Relaxed structures: Cs2PdTeO6

Films of Cs2PdTeO6 with (11-20) faces were cut to different thicknesses. Each has the bulk's composition, and bare surfaces. Indices refer to the conventional cell of the ordered crystal (P-3m1). The in-plane lattice was held at the bulk's, and all atoms relaxed.

Cs2PdTeO6 (P-3m1), relaxed in HSE06 (VASP):
{"group": "P-3m1", "cell": {"a": 6.518, "c": 5.316}, "sites": [["Cs", "2d", "1/3", "2/3", 0.2048], ["O", "6i", 0.1294, 0.2588, 0.7389], ["Pd", "1a", 0, 0, 0], ["Te", "1b", 0, 0, 0.5]]}

The (11-20) surface of Cs2PdTeO6 (P-3m1), 6.4 Å film, relaxed in HSE06 (VASP):
20
Lattice="5.3158 0 0 0 11.2735 0 0 0 18.7521" pbc="T T F"
O 3.937 4.896 6.839
O 1.375 6.377 6.839
Cs 4.331 2.099 7.705
Cs 0.985 9.174 7.705
O 1.383 4.171 8.097
Te 2.656 5.636 8.058
Pd 5.314 5.636 8.088
O 3.928 7.101 8.097
O 1.403 0.728 9.391
O 3.913 4.908 9.361
O 1.398 6.363 9.361
O 3.917 10.547 9.391
Pd 0.002 0.001 10.664
Te 2.66 0.001 10.694
O 3.933 1.466 10.655
O 1.388 9.809 10.655
Cs 0.985 3.538 11.047
Cs 4.331 7.736 11.047
O 1.379 0.741 11.913
O 3.941 10.534 11.913

The (11-20) surface of Cs2PdTeO6 (P-3m1), 6.4 Å film, relaxed in PBEsol (VASP):
20
Lattice="5.3609 0 0 0 11.06 0 0 0 18.7521" pbc="T T F"
O 3.989 4.785 6.805
O 1.37 6.275 6.805
Cs 4.418 2.04 7.755
Cs 0.943 9.02 7.756
Te 2.679 5.53 8.036
O 1.379 4.049 8.082
Pd 5.36 5.53 8.072
O 3.979 7.011 8.082
O 1.397 0.737 9.395
O 3.964 4.793 9.358
O 1.395 6.267 9.357
O 3.966 10.323 9.395
Pd 0.001 0 10.68
Te 2.682 0 10.716
O 3.982 1.481 10.67
O 1.381 9.579 10.67
Cs 0.943 3.49 10.997
Cs 4.418 7.57 10.997
O 1.372 0.745 11.947
O 3.991 10.315 11.947

The (11-20) surface of Cs2PdTeO6 (P-3m1), 6.4 Å film, relaxed in r2SCAN (VASP):
20
Lattice="5.3533 0 0 0 11.147 0 0 0 18.7521" pbc="T T F"
O 3.963 4.829 6.781
O 1.388 6.316 6.781
Cs 4.349 2.044 7.741
Cs 1.006 9.103 7.742
Te 2.676 5.573 8.008
Pd 5.352 5.573 8.043
O 1.401 4.094 8.051
O 3.951 7.052 8.051
O 3.934 4.836 9.326
O 1.417 6.31 9.326
O 1.419 0.737 9.426
O 3.936 10.411 9.426
Pd 0.001 0.001 10.709
Te 2.678 0.001 10.744
O 3.953 1.48 10.701
O 1.403 9.669 10.701
Cs 1.005 3.53 11.011
Cs 4.348 7.618 11.01
O 1.391 0.745 11.971
O 3.965 10.404 11.971

The (11-20) surface of Cs2PdTeO6 (P-3m1), 9.6 Å film, relaxed in HSE06 (VASP):
30
Lattice="5.3158 0 0 0 11.2735 0 0 0 21.9448" pbc="T T F"
O 3.944 4.88 6.53
O 1.366 6.394 6.53
Te 2.655 5.637 7.725
Cs 4.375 2.155 7.84
O 1.384 4.172 7.79
Pd 5.313 5.637 7.779
O 3.926 7.102 7.79
Cs 0.937 9.119 7.84
O 3.902 4.902 9.038
O 1.408 6.372 9.039
O 1.387 0.723 9.702
O 3.928 10.551 9.702
Pd 0 0 10.972
Te 2.658 0 10.972
O 3.927 1.462 10.973
Cs 1.312 3.871 10.973
Cs 4.004 7.402 10.972
O 1.389 9.812 10.972
O 1.387 0.723 12.243
O 3.928 10.55 12.243
O 3.907 4.901 12.906
O 1.414 6.372 12.906
Cs 4.379 2.155 14.105
Cs 0.941 9.118 14.105
O 1.389 4.172 14.155
Pd 0.003 5.636 14.166
Te 2.661 5.636 14.219
O 3.932 7.101 14.155
O 3.95 4.88 15.415
O 1.371 6.393 15.415

The (11-20) surface of Cs2PdTeO6 (P-3m1), 9.6 Å film, relaxed in PBEsol (VASP):
30
Lattice="5.3609 0 0 0 11.06 0 0 0 21.9448" pbc="T T F"
O 3.996 4.767 6.563
O 1.358 6.295 6.563
O 1.378 4.05 7.838
Te 2.677 5.531 7.769
Pd 5.357 5.531 7.829
O 3.976 7.012 7.838
Cs 4.458 2.097 7.902
Cs 0.898 8.965 7.901
O 3.95 4.788 9.102
O 1.404 6.274 9.102
O 1.382 0.73 9.687
O 3.979 10.33 9.686
Pd 0 0 10.972
Te 2.68 0 10.972
O 3.978 1.478 10.973
Cs 1.256 3.801 10.972
Cs 4.105 7.259 10.972
O 1.383 9.582 10.972
O 1.382 0.73 12.258
O 3.979 10.33 12.258
O 3.957 4.786 12.843
O 1.411 6.272 12.843
Cs 4.463 2.095 14.043
Cs 0.903 8.963 14.043
O 1.385 4.048 14.107
Pd 0.003 5.529 14.116
O 3.983 7.01 14.107
Te 2.684 5.529 14.176
O 4.003 4.765 15.382
O 1.365 6.293 15.382

The (11-20) surface of Cs2PdTeO6 (P-3m1), 9.6 Å film, relaxed in r2SCAN (VASP):
30
Lattice="5.3533 0 0 0 11.147 0 0 0 21.9448" pbc="T T F"
O 3.967 4.813 6.537
O 1.38 6.333 6.537
Te 2.674 5.573 7.746
O 1.399 4.094 7.809
Pd 5.35 5.573 7.799
O 3.948 7.053 7.808
Cs 4.395 2.098 7.86
Cs 0.955 9.049 7.859
O 3.925 4.832 9.071
O 1.422 6.315 9.071
O 1.403 0.729 9.689
O 3.951 10.418 9.689
Pd 0 0 10.972
Te 2.677 0 10.972
O 3.95 1.475 10.973
Cs 1.241 3.819 10.973
Cs 4.113 7.328 10.972
O 1.404 9.672 10.972
O 1.403 0.729 12.256
O 3.951 10.418 12.256
O 3.931 4.832 12.874
O 1.429 6.315 12.873
Cs 4.398 2.098 14.085
O 1.405 4.094 14.136
Pd 0.003 5.574 14.146
O 3.954 7.053 14.136
Cs 0.958 9.049 14.085
Te 2.68 5.574 14.198
O 3.973 4.814 15.407
O 1.387 6.334 15.407

The (11-20) surface of Cs2PdTeO6 (P-3m1), 12.8 Å film, relaxed in HSE06 (VASP):
40
Lattice="5.3158 0 0 0 11.2735 0 0 0 25.1375" pbc="T T F"
O 3.941 4.891 6.607
O 1.371 6.382 6.607
Cs 4.387 2.154 7.72
Cs 0.927 9.12 7.72
Te 2.656 5.637 7.817
O 1.384 4.173 7.875
Pd 5.314 5.637 7.859
O 3.928 7.101 7.875
O 3.909 4.9 9.121
O 1.403 6.373 9.121
O 1.386 0.722 9.476
O 3.931 10.553 9.476
Te 2.659 0 10.745
Pd 0.001 0 10.752
O 3.928 1.461 10.756
O 1.389 9.813 10.756
Cs 1.183 3.822 11.033
Cs 4.132 7.451 11.033
O 1.391 0.732 12.011
O 3.926 10.542 12.011
O 3.924 4.904 13.126
O 1.39 6.369 13.126
Cs 4.133 1.814 14.104
Cs 1.184 9.459 14.104
O 1.387 4.175 14.382
Te 2.657 5.636 14.392
Pd 5.315 5.636 14.386
O 3.927 7.097 14.382
O 3.93 4.915 15.661
O 1.385 6.357 15.662
O 1.407 0.736 16.016
O 3.912 10.537 16.016
Pd 0.002 0 17.279
Te 2.66 0 17.321
O 3.931 1.464 17.262
O 1.388 9.809 17.262
Cs 0.929 3.483 17.418
Cs 4.389 7.79 17.418
O 1.375 0.746 18.53
O 3.945 10.528 18.53

The (11-20) surface of Cs2PdTeO6 (P-3m1), 12.8 Å film, relaxed in PBEsol (VASP):
40
Lattice="5.3609 0 0 0 11.06 0 0 0 25.1375" pbc="T T F"
O 3.992 4.779 6.665
O 1.366 6.281 6.665
Cs 4.463 2.094 7.823
Cs 0.897 8.966 7.822
Te 2.679 5.53 7.888
Pd 5.36 5.53 7.934
O 1.38 4.05 7.951
O 3.978 7.011 7.951
O 3.96 4.785 9.209
O 1.399 6.276 9.209
O 1.381 0.73 9.523
O 3.981 10.331 9.523
Pd 0 0 10.812
Te 2.681 0 10.808
O 3.979 1.478 10.818
O 1.383 9.583 10.818
Cs 1.098 3.747 11.053
Cs 4.263 7.313 11.053
O 1.385 0.74 12.087
O 3.977 10.32 12.087
O 3.976 4.79 13.051
O 1.384 6.27 13.051
Cs 4.263 1.783 14.084
Cs 1.098 9.277 14.084
O 1.382 4.052 14.319
Pd 0 5.53 14.325
Te 2.68 5.53 14.33
O 3.978 7.007 14.32
O 3.98 4.8 15.615
O 1.38 6.259 15.615
O 1.401 0.745 15.928
O 3.962 10.314 15.928
Pd 0.001 0 17.204
Te 2.682 0 17.25
O 3.981 1.48 17.186
O 1.382 9.579 17.187
Cs 0.898 3.436 17.315
Cs 4.464 7.624 17.315
O 1.369 0.751 18.472
O 3.995 10.309 18.472

The (11-20) surface of Cs2PdTeO6 (P-3m1), 12.8 Å film, relaxed in r2SCAN (VASP):
40
Lattice="5.3533 0 0 0 11.147 0 0 0 25.1375" pbc="T T F"
O 3.965 4.824 6.634
O 1.386 6.321 6.634
Cs 4.405 2.095 7.778
Cs 0.947 9.05 7.778
O 1.401 4.094 7.914
Te 2.676 5.573 7.856
Pd 5.352 5.573 7.899
O 3.95 7.052 7.914
O 3.931 4.828 9.172
O 1.42 6.317 9.172
O 1.403 0.729 9.519
O 3.951 10.417 9.52
Pd 0 0 10.806
Te 2.677 0 10.803
O 3.95 1.474 10.811
O 1.404 9.672 10.811
Cs 1.14 3.769 11.042
Cs 4.213 7.378 11.042
O 1.404 0.738 12.078
O 3.949 10.409 12.078
O 3.949 4.836 13.059
O 1.404 6.312 13.059
Cs 4.214 1.805 14.096
Cs 1.141 9.343 14.096
O 1.403 4.099 14.326
Pd 0 5.574 14.332
Te 2.677 5.574 14.335
O 3.95 7.048 14.326
O 3.951 4.844 15.618
O 1.402 6.303 15.618
O 1.422 0.745 15.965
O 3.934 10.403 15.965
Pd 0.001 0.001 17.239
O 3.952 1.48 17.223
O 1.403 9.669 17.224
Te 2.678 0.001 17.282
Cs 0.949 3.478 17.36
Cs 4.406 7.67 17.359
O 1.388 0.749 18.503
O 3.967 10.4 18.503
